Relaxed structures: Mn2Fe3Pt3

Hydrostatic pressure was applied to Mn2Fe3Pt3. The atoms and the lattice relaxed at each pressure.

Mn2Fe3Pt3 (R3m), spin-polarized, relaxed in r2SCAN:
{"group": "R3m", "cell": {"a": 2.753, "c": 103.026}, "sites": [["Fe", "3a", 0, 0, 0.1876], ["Fe", "3a", 0, 0, 0.2501], ["Fe", "3a", 0, 0, 0.3123], ["Fe", "3a", 0, 0, 0.6876], ["Fe", "3a", 0, 0, 0.75], ["Fe", "3a", 0, 0, 0.8123], ["Mn", "3a", 0, 0, 0.1256], ["Mn", "3a", 0, 0, 0.3744], ["Mn", "3a", 0, 0, 0.6256], ["Mn", "3a", 0, 0, 0.8744], ["Pt", "3a", 0, 0, 0.0627], ["Pt", "3a", 0, 0, 0.4374], ["Pt", "3a", 0, 0, 0.4999], ["Pt", "3a", 0, 0, 0.5627], ["Pt", "3a", 0, 0, 0.9375], ["Pt", "3a", 0, 0, 0.9999]]}

Mn2Fe3Pt3 (R3m), at 3 GPa, spin-polarized, relaxed in PBEsol (doubtful: the run may have ended in a false, metastable or unconverged electronic or spin state):
{"group": "R3m", "cell": {"a": 2.697, "c": 50.481}, "sites": [["Fe", "3a", 0, 0, 0.3755], ["Fe", "3a", 0, 0, 0.5002], ["Fe", "3a", 0, 0, 0.6243], ["Mn", "3a", 0, 0, 0.2515], ["Mn", "3a", 0, 0, 0.7483], ["Pt", "3a", 0, 0, 0.1246], ["Pt", "3a", 0, 0, 0.8756], ["Pt", "3a", 0, 0, 0.9999]]}

Mn2Fe3Pt3 (R3m), at 3 GPa, spin-polarized, relaxed in r2SCAN:
{"group": "R3m", "cell": {"a": 2.738, "c": 51.239}, "sites": [["Fe", "3a", 0, 0, 0.3754], ["Fe", "3a", 0, 0, 0.4999], ["Fe", "3a", 0, 0, 0.6248], ["Mn", "3a", 0, 0, 0.2513], ["Mn", "3a", 0, 0, 0.7487], ["Pt", "3a", 0, 0, 0.0001], ["Pt", "3a", 0, 0, 0.125], ["Pt", "3a", 0, 0, 0.8747]]}

Mn2Fe3Pt3 (R3m), at 6 GPa, spin-polarized, relaxed in PBEsol (doubtful: the run may have ended in a false, metastable or unconverged electronic or spin state):
{"group": "R3m", "cell": {"a": 2.684, "c": 50.251}, "sites": [["Fe", "3a", 0, 0, 0.3756], ["Fe", "3a", 0, 0, 0.5002], ["Fe", "3a", 0, 0, 0.6243], ["Mn", "3a", 0, 0, 0.2516], ["Mn", "3a", 0, 0, 0.7482], ["Pt", "3a", 0, 0, 0.1245], ["Pt", "3a", 0, 0, 0.8756], ["Pt", "3a", 0, 0, 0.9999]]}

Mn2Fe3Pt3 (R3m), at 6 GPa, spin-polarized, relaxed in r2SCAN:
{"group": "R3m", "cell": {"a": 2.723, "c": 101.986}, "sites": [["Fe", "3a", 0, 0, 0.1876], ["Fe", "3a", 0, 0, 0.25], ["Fe", "3a", 0, 0, 0.3123], ["Fe", "3a", 0, 0, 0.6877], ["Fe", "3a", 0, 0, 0.75], ["Fe", "3a", 0, 0, 0.8123], ["Mn", "3a", 0, 0, 0.1257], ["Mn", "3a", 0, 0, 0.3743], ["Mn", "3a", 0, 0, 0.6257], ["Mn", "3a", 0, 0, 0.8743], ["Pt", "3a", 0, 0, 0.0626], ["Pt", "3a", 0, 0, 0.4375], ["Pt", "3a", 0, 0, 0.4999], ["Pt", "3a", 0, 0, 0.5626], ["Pt", "3a", 0, 0, 0.9375], ["Pt", "3a", 0, 0, 0.9999]]}

Mn2Fe3Pt3 (R3m), at 9 GPa, spin-polarized, relaxed in PBEsol (doubtful):
{"group": "R3m", "cell": {"a": 2.605, "c": 49.883}, "sites": [["Fe", "3a", 0, 0, 0.3766], ["Fe", "3a", 0, 0, 0.4999], ["Fe", "3a", 0, 0, 0.6232], ["Mn", "3a", 0, 0, 0.2534], ["Mn", "3a", 0, 0, 0.747], ["Pt", "3a", 0, 0, 0.1236], ["Pt", "3a", 0, 0, 0.8763], ["Pt", "3a", 0, 0, 0.9999]]}

Mn2Fe3Pt3 (R3m), at 9 GPa, spin-polarized, relaxed in r2SCAN:
{"group": "R3m", "cell": {"a": 2.711, "c": 101.527}, "sites": [["Fe", "3a", 0, 0, 0.1876], ["Fe", "3a", 0, 0, 0.25], ["Fe", "3a", 0, 0, 0.3123], ["Fe", "3a", 0, 0, 0.6877], ["Fe", "3a", 0, 0, 0.75], ["Fe", "3a", 0, 0, 0.8123], ["Mn", "3a", 0, 0, 0.1257], ["Mn", "3a", 0, 0, 0.3743], ["Mn", "3a", 0, 0, 0.6257], ["Mn", "3a", 0, 0, 0.8743], ["Pt", "3a", 0, 0, 0.0625], ["Pt", "3a", 0, 0, 0.4376], ["Pt", "3a", 0, 0, 0.4999], ["Pt", "3a", 0, 0, 0.5626], ["Pt", "3a", 0, 0, 0.9376], ["Pt", "3a", 0, 0, 0.9999]]}

Mn2Fe3Pt3 (R3m), at 12 GPa, spin-polarized, relaxed in PBEsol (doubtful):
{"group": "R3m", "cell": {"a": 2.596, "c": 49.662}, "sites": [["Fe", "3a", 0, 0, 0.3769], ["Fe", "3a", 0, 0, 0.5001], ["Fe", "3a", 0, 0, 0.6234], ["Mn", "3a", 0, 0, 0.2531], ["Mn", "3a", 0, 0, 0.7465], ["Pt", "3a", 0, 0, 0.0001], ["Pt", "3a", 0, 0, 0.1236], ["Pt", "3a", 0, 0, 0.8764]]}

Mn2Fe3Pt3 (R3m), at 12 GPa, spin-polarized, relaxed in r2SCAN:
{"group": "R3m", "cell": {"a": 2.699, "c": 50.548}, "sites": [["Fe", "3a", 0, 0, 0.3753], ["Fe", "3a", 0, 0, 0.5001], ["Fe", "3a", 0, 0, 0.6245], ["Mn", "3a", 0, 0, 0.2515], ["Mn", "3a", 0, 0, 0.7485], ["Pt", "3a", 0, 0, 0.125], ["Pt", "3a", 0, 0, 0.8752], ["Pt", "3a", 0, 0, 0.9999]]}
